Relaxed structures: Ba3ZrHf2O9

In Ba3ZrHf2O9, one Hf atom in 4 was replaced by V or Ga. All runs used one cell of 30 atoms, in which the atoms and the lattice relaxed.

V substituting for Hf in Ba3ZrHf2O9 (P4/mmm), 1 in 4, spin-polarized, relaxed in LDA (VASP):
30
Lattice="0 -4.0954 4.0954 0 -4.0954 -4.0954 12.241 4.0954 0" pbc="T T T"
O 6.093 -4.092 -2.048
O 2.033 -4.039 -2.048
O 0.13 -2.048 -2.048
V 2.033 -2.048 -2.048
O 3.925 -2.048 -2.048
Zr 6.066 -2.048 -2.048
O 8.154 -2.048 -2.048
Hf 10.21 -2.048 -2.048
O 10.235 0.003 -2.048
O 2.033 -2.048 -0.056
O 6.093 -6.143 0.003
Ba 0.074 -4.095 0
Ba 3.993 -4.095 0
Ba 8.175 -4.095 0
O 6.093 -2.048 -0.003
O 10.235 -2.048 0.003
Ba 0.074 0 0
Ba 3.993 0 0
Ba 8.175 0 0
O 10.235 2.048 -0.003
O 2.033 -6.143 0.056
O 2.033 -4.151 2.048
O 6.093 -4.098 2.048
O 0.011 -2.048 2.048
Hf 2.032 -2.048 2.048
O 4.052 -2.048 2.048
Zr 6.122 -2.048 2.048
O 8.208 -2.048 2.048
Hf 10.263 -2.048 2.048
O 10.235 -0.003 2.048

Ga substituting for Hf in Ba3ZrHf2O9 (P4/mmm), 1 in 4, spin-polarized, relaxed in LDA (VASP):
30
Lattice="0 -4.1088 4.1088 0 -4.1088 -4.1088 12.2818 4.1088 0" pbc="T T T"
O 2.04 -4.092 -2.054
O 0.066 -2.054 -2.054
Ga 2.037 -2.054 -2.054
O 4.006 -2.054 -2.054
Zr 6.061 -2.054 -2.054
O 8.183 -2.054 -2.054
Hf 10.231 -2.054 -2.054
O 12.279 -2.054 -2.054
O 6.145 0 -2.054
O 10.247 0 -2.054
O 2.04 -6.163 0.017
Ba 0.084 -4.109 0
Ba 3.99 -4.109 0
Ba 8.196 -4.109 0
O 2.04 -2.054 -0.017
O 6.145 -2.054 0
O 10.247 -2.054 0
Ba 0.084 0 0
Ba 3.99 0 0
Ba 8.196 0 0
O 6.145 2.054 0
O 10.247 2.054 0
O 2.04 -4.126 2.054
Hf 2.037 -2.054 2.054
O 4.079 -2.054 2.054
Zr 6.151 -2.054 2.054
O 8.234 -2.054 2.054
Hf 10.311 -2.054 2.054
O 6.145 0 2.054
O 10.247 0 2.054
